Relaxed structures: Na2Li2HfO4

Films of Na2Li2HfO4 with (001) faces were cut to different thicknesses. Each has the bulk's composition, and bare surfaces. Indices refer to the conventional cell of the ordered crystal (C2/m). The in-plane lattice was held at the bulk's, and all atoms relaxed.

The (001) surface of Na2Li2HfO4 (C2/m), 6.1 Å film, relaxed in r2SCAN (VASP):
9
Lattice="3.1875 0 0 -1.5938 5.4491 0 0 0 17.6962" pbc="T T F"
Li 1.594 4.787 6.562
O 1.594 0.179 7.005
Na 0 1.816 7.482
O 1.594 3.52 8.129
Hf 0 4.721 8.848
O 0 0.472 9.568
Na 1.594 2.176 10.214
O 0 3.813 10.692
Li 1.594 4.654 11.135

The (001) surface of Na2Li2HfO4 (C2/m), 6.1 Å film, relaxed in PBEsol (VASP):
9
Lattice="3.1881 0 0 -1.5941 5.479 0 0 0 17.6962" pbc="T T F"
Li 1.594 4.818 6.573
O 1.594 0.184 7.008
Na 0 1.831 7.472
O 1.594 3.551 8.124
Hf 0 4.747 8.848
O 0 0.463 9.573
Na 1.594 2.183 10.224
O 0 3.83 10.688
Li 1.594 4.675 11.124

The (001) surface of Na2Li2HfO4 (C2/m), 12.2 Å film, relaxed in r2SCAN (VASP):
18
Lattice="3.1875 0 0 -1.5938 5.4491 0 0 0 23.8184" pbc="T T F"
Li 1.594 4.748 6.575
O 1.594 0.146 7.006
Na 0 1.796 7.468
O 1.594 3.5 8.139
Hf 0 4.708 8.857
O 0 0.475 9.542
Na 1.594 2.185 10.173
O 0 3.795 10.704
Li 1.594 4.821 11.201
Li 0 3.892 12.617
O 1.594 4.917 13.115
Na 1.594 1.079 13.646
O 0 2.788 14.276
Hf 1.594 4.005 14.962
O 0 5.213 15.68
Na 0 1.467 16.35
O 1.594 3.118 16.813
Li 0 3.965 17.244

The (001) surface of Na2Li2HfO4 (C2/m), 12.2 Å film, relaxed in PBEsol (VASP):
18
Lattice="3.1881 0 0 -1.5941 5.479 0 0 0 23.8184" pbc="T T F"
Li 1.594 4.817 6.576
O 1.594 0.182 7.003
Na 0 1.837 7.452
O 1.594 3.562 8.127
Hf 0 4.763 8.852
O 0 0.494 9.541
Na 1.594 2.226 10.164
O 0 3.838 10.694
Li 1.594 4.859 11.198
Li 0 3.901 12.62
O 1.594 4.922 13.125
Na 1.594 1.056 13.655
O 0 2.787 14.277
Hf 1.594 3.998 14.967
O 0 5.199 15.691
Na 0 1.445 16.366
O 1.594 3.099 16.815
Li 0 3.944 17.242

The (001) surface of Na2Li2HfO4 (C2/m), 18.4 Å film, relaxed in r2SCAN (VASP):
27
Lattice="3.1875 0 0 -1.5938 5.4491 0 0 0 29.9407" pbc="T T F"
Li 1.594 4.756 6.579
O 1.594 0.154 7.009
Na 0 1.805 7.463
O 1.594 3.504 8.137
Hf 0 4.712 8.859
O 0 0.479 9.547
Na 1.594 2.188 10.167
O 0 3.793 10.702
Li 1.594 4.816 11.205
Li 0 3.876 12.62
O 1.594 4.895 13.118
Na 1.594 1.063 13.631
O 0 2.773 14.28
Hf 1.594 3.992 14.97
O 0 5.212 15.661
Na 0 1.472 16.31
O 1.594 3.089 16.823
Li 0 4.108 17.321
Li 1.594 3.168 18.736
O 0 4.191 19.239
Na 0 0.347 19.774
O 1.594 2.056 20.394
Hf 0 3.272 21.082
O 1.594 4.48 21.804
Na 1.594 0.731 22.478
O 0 2.381 22.932
Li 1.594 3.228 23.362

The (001) surface of Na2Li2HfO4 (C2/m), 18.4 Å film, relaxed in PBEsol (VASP):
27
Lattice="3.1881 0 0 -1.5941 5.479 0 0 0 29.9407" pbc="T T F"
Li 1.594 4.772 6.578
O 1.594 0.138 7.004
Na 0 1.793 7.457
O 1.594 3.519 8.131
Hf 0 4.721 8.853
O 0 0.454 9.541
Na 1.594 2.185 10.171
O 0 3.8 10.697
Li 1.594 4.823 11.195
Li 0 3.893 12.626
O 1.594 4.915 13.117
Na 1.594 1.062 13.628
O 0 2.797 14.283
Hf 1.594 4.014 14.97
O 0 5.231 15.658
Na 0 1.487 16.313
O 1.594 3.113 16.823
Li 0 4.135 17.315
Li 1.594 3.205 18.746
O 0 4.228 19.243
Na 0 0.364 19.77
O 1.594 2.095 20.4
Hf 0 3.307 21.088
O 1.594 4.51 21.81
Na 1.594 0.756 22.484
O 0 2.411 22.936
Li 1.594 3.256 23.362
